Orthorhombic FePd2 from first principles

This crystal was modelled from CoPd2 (Pnma) by replacing Co by Fe.

Method
VASP relaxed the cell in PBEsol, with PBE PAW potentials (Fe, Pd), a 450 eV cutoff, Gaussian smearing of 0.1 eV. That geometry also served for r2SCAN (VASP). A copy was also relaxed with the machine-learned potential PET-OMat-S.

Computing times, on virtual CPUs of a shared Intel Xeon server
Method | k-points | One run
PBEsol (VASP) | 6×9×4 | not given
r2SCAN (VASP) | 6×9×4 | not given
r2SCAN-L (VASP) | 6×9×4 | not given
PET-OMat-S | n/a | under 1 s on 1 CPU
PBEsol+DMFT (w2dynamics) | 10×6×4 | 15 min on 16 CPUs
One run is the wall time to compute the 12-atom cell from scratch, at fixed geometry with those k-points, plus any analysis of its bands, orbitals and charges, which differs between methods. DMFT's k-points and times are for primitive cells, which can have fewer atoms, and one run covers its bands and all the iterations of its loop.

Bulk FePd2 was computed with parallel spins. At its relaxed geometry under PBEsol, one antiparallel start ends about 70 meV per magnetic atom higher, and no other order was tried.

Structure
The crystal is orthorhombic (Pnma). Its primitive cell in fractional coordinates:
a, b, c = 5.359, 3.847, 8.003 Å; α, β, γ = 90°, 90°, 90°
Fe 0.6379 0.25 0.5876
Fe 0.3621 0.75 0.4124
Fe 0.8621 0.75 0.0876
Fe 0.1379 0.25 0.9124
Pd 0.6073 0.25 0.2606
Pd 0.3927 0.75 0.7394
Pd 0.8927 0.75 0.7606
Pd 0.1073 0.25 0.2394
Pd 0.6393 0.25 0.9205
Pd 0.3607 0.75 0.0795
Pd 0.8607 0.75 0.4205
Pd 0.1393 0.25 0.5795

Stability
At 0 K, PET-OMat-S finds no imaginary vibration in a supercell of 48 atoms.

Properties
Formation energy (eV/atom): PBEsol gives −0.062, PET-OMat-S gives −0.100
Spin moment per atom (μB): PBEsol gives 1.25, r2SCAN gives 1.34
Volume per atom (Å³): PBEsol gives 13.75, PET-OMat-S gives 14.50
Bulk modulus (GPa): PET-OMat-S gives 147

It has no band gap in PBEsol, and the states at the Fermi level are mainly Fe d and Pd d. The force field EAM disagrees on the bulk modulus, giving 193 GPa. Dynamical mean-field theory (PBEsol+DMFT in w2dynamics; U = 6.6 eV and J = 0.82 eV on Fe d; U = 5.1 eV and J = 0.7 eV on Pd d) describes the paramagnet at 600 K. Such results depend on U and J. The paramagnet is a metal whose carriers scatter strongly off the large moments of Fe, so no mass enhancement is given. It has unscreened d moments of up to 2.9 μB.